Relaxed structures: ZnSiN2

In ZnSiN2, every Zn atom was replaced by Mg or Cd. Each began in the structure of ZnSiN2, and the atoms and the lattice relaxed within its symmetry.

CdSiN2 (R3m), relaxed in PBE (GPAW):
{"group": "R3m", "cell": {"a": 3.168, "c": 17.245}, "sites": [["Cd", "3a", 0, 0, 0.497], ["N", "3a", 0, 0, 0.3633], ["N", "3a", 0, 0, 0.8972], ["Si", "3a", 0, 0, 0.9925]]}
